NbCrFe (Cm)

The starting structure is Materials Project mp-1220546.

Method
VASP relaxed the atoms and the lattice in PBE, with PBE PAW potentials (Cr_pv, Fe_pv, Nb_pv), a 520 eV cutoff, Gaussian smearing of 0.1 eV and 6×6×2 k-points along the computed cell's own vectors. The spins are collinear and spin–orbit coupling is left out, so no moment has an orbital part. An atom's moment is the part within a sphere round it, so the atoms' moments needn't add up to the cell's. In a test, such moments on V to Ni lay typically 0.2 to 0.4 μB from measured ordered moments. In a test, a search of spin orders like the one below ended with antiparallel spins for three in four known antiferromagnets, and with parallel ones for seven in eight ferromagnets.

Computing times, on virtual CPUs of a shared server
Method | k-points | Work | Runs | Total CPU time
PBE (VASP) | 6×6×2 | 1 cell of 24 atoms, relaxed | 8 | 26 h
A total includes any relaxation, mostly from another method's geometry, and further runs for band edges, spin states, other properties or references, whose cells and meshes can differ.

The relaxed crystal lies within 0.1 Å of the higher symmetry Amm2. In a test of crystals so near a higher symmetry, about one in twenty had stopped over 1 meV per atom short of its minimum. The PBE formation energy is against the pure elements, each relaxed by the same method, and has no fitted corrections. In a test on known compounds, such values lay typically 0.05 eV per atom from measured enthalpies, and over 0.18 in one case of ten. It doesn't show whether the crystal is stable against other compounds.

Structure
The crystal is monoclinic (Cm). Its 24-atom cell in extended XYZ format, in Å:
24
Lattice="0 4.8303 0 0.0001 -2.4152 -4.2496 -15.7997 0 0.0004" pbc="T T T"
Cr -9.905 2.415 -4.231
Cr -13.802 2.415 -4.248
Cr -15.795 1.224 -0.722
Cr -15.795 3.607 -0.722
Cr -2.005 2.415 -4.232
Cr -5.902 2.415 -4.249
Cr -7.895 1.224 -0.723
Cr -7.895 3.607 -0.723
Fe -0.002 2.415 -2.794
Fe -11.85 1.189 -3.538
Fe -11.85 -1.189 -3.538
Fe -11.852 0 -1.46
Fe -7.902 2.415 -2.794
Fe -3.95 1.189 -3.539
Fe -3.95 -1.189 -3.539
Fe -3.952 0 -1.46
Nb -9.409 0 -2.832
Nb -10.366 2.415 -1.397
Nb -13.329 2.415 -1.416
Nb -14.29 0 -2.844
Nb -1.51 0 -2.832
Nb -2.466 2.415 -1.397
Nb -5.429 2.415 -1.417
Nb -6.391 0 -2.844

Spin moments in μB, in the same order of atoms:
PBE: −0.33 −0.17 0.17 0.17 0.33 0.17 −0.17 −0.17 1.02 1.29 1.29 1.38 −1.02 −1.29 −1.29 −1.38 −0.02 −0.06 −0.08 −0.03 0.02 0.06 0.08 0.03

Results
Property | Method and value
Net spin moment of the 24-atom cell | PBE gives 0.00 μB
Formation energy | PBE gives −0.073 eV/atom
Volume | PBE gives 13.51 Å³ per atom

In PBE the state given has antiparallel spins that cancel, and no gap or one of under 0.1 eV. Its spins started with sizes of 3 μB on Fe. The cell was doubled to hold this order. The crystal was first relaxed from a start with parallel spins, and two other patterns of signs were then tried at that geometry. The lower lay 41 meV per atom of Fe below the first state, so it was relaxed in its turn and is the one given. The first had no atom with a moment of 0.1 μB or more, with a net moment of 0.01 μB for this cell. An order that wasn't tried may lie lower. The relaxation kept the symmetry of the atoms and their starting spins. Any distortions of under 0.02 Å were then averaged out. The crystal started in the space group Amm2 and ended in Cm. That change may belong to this one state at 0 K, and need not be seen in a sample.